Relaxed structures: NbW2

Biaxial strain was applied to NbW2 in the (001) plane. Positive strain is tensile. The atoms and the rest of the lattice relaxed, so that the only stress is the imposed one.

NbW2 (I4/mmm), relaxed in PBE (VASP):
{"group": "I4/mmm", "cell": {"a": 3.215, "c": 9.693}, "sites": [["Nb", "2a", 0, 0, 0], ["W", "4e", 0, 0, 0.3299]]}

NbW2 (I4/mmm), -1.6% biaxial strain in the (001) plane, relaxed in PBE (VASP):
{"group": "I4/mmm", "cell": {"a": 3.164, "c": 9.822}, "sites": [["Nb", "2a", 0, 0, 0], ["W", "4e", 0, 0, 0.3298]]}

NbW2 (I4/mmm), -0.8% biaxial strain in the (001) plane, relaxed in PBE (VASP):
{"group": "I4/mmm", "cell": {"a": 3.189, "c": 9.757}, "sites": [["Nb", "2a", 0, 0, 0], ["W", "4e", 0, 0, 0.3298]]}

NbW2 (I4/mmm), +0.8% biaxial strain in the (001) plane, relaxed in PBE (VASP):
{"group": "I4/mmm", "cell": {"a": 3.241, "c": 9.63}, "sites": [["Nb", "2a", 0, 0, 0], ["W", "4e", 0, 0, 0.33]]}

NbW2 (I4/mmm), +1.6% biaxial strain in the (001) plane, relaxed in PBE (VASP):
{"group": "I4/mmm", "cell": {"a": 3.267, "c": 9.57}, "sites": [["Nb", "2a", 0, 0, 0], ["W", "4e", 0, 0, 0.3302]]}

NbW2 (I4/mmm), +1.6% biaxial strain in the (001) plane, other dimensions held, relaxed in PBE (VASP):
{"group": "I4/mmm", "cell": {"a": 3.267, "c": 9.693}, "sites": [["Nb", "2a", 0, 0, 0], ["W", "4e", 0, 0, 0.3298]]}
